LaMg2In9 (P-3m1)

LaMg2In9 was derived from LaIn3 (Pm-3m) by replacing 66.7% of the La by Mg in an ordered pattern.

The DFT code relaxed the cell in PBE, with the DFT code's soft PAW datasets, plane waves to 420 eV, Gaussian smearing of 0.1 eV. A copy was also relaxed with the machine-learned potential PET-OMAD-S and r2SCAN.

Computing times, on virtual CPUs of a shared Intel Xeon (Granite Rapids) server
Method | k-points | One run
PBE | 6×6×4 | 99 s on 1 CPU
r2SCAN | 6×6×4 | 81 s on 1 CPU
PET-OMAD-S | n/a | under 1 s on 1 CPU
One run is the wall time to compute the 12-atom cell from scratch, at fixed geometry with those k-points, plus any analysis of its bands, orbitals and charges, which differs between methods.

The density of states is a broadened average over interpolated bands, and can be 20% or more from the value at the Fermi level itself.

data_LaMg2In9
_symmetry_space_group_name_H-M 'P-3m1'
_symmetry_Int_Tables_number 164
_cell_length_a 6.631
_cell_length_b 6.631
_cell_length_c 8.317
_cell_angle_alpha 90
_cell_angle_beta 90
_cell_angle_gamma 120
loop_
_atom_site_label
_atom_site_fract_x
_atom_site_fract_y
_atom_site_fract_z
In1 0.1692 0.3384 0.3419
In2 0 0.5 0
Mg1 0.6667 0.3333 0.3256
La1 0 0 0

Property | PBE | PET-OMAD-S | r2SCAN
Formation energy (eV/atom) | −0.151 | −0.177 | n/a
Volume per atom (Å³) | 26.39 | 24.75 | 25.40
Bulk modulus (GPa) | n/a | 43 | n/a
Density of states within 0.4 eV of E_F (states/eV per atom) | 0.56 | n/a | 0.49

It has no band gap in PBE.

At 0 K, PBE finds almost no stiffness against one strain, though r2SCAN finds no imaginary vibration at the zone centre. Its PBE energy of mixing from LaIn3 and MgIn3 in the Pm-3m structure is +43 meV/atom.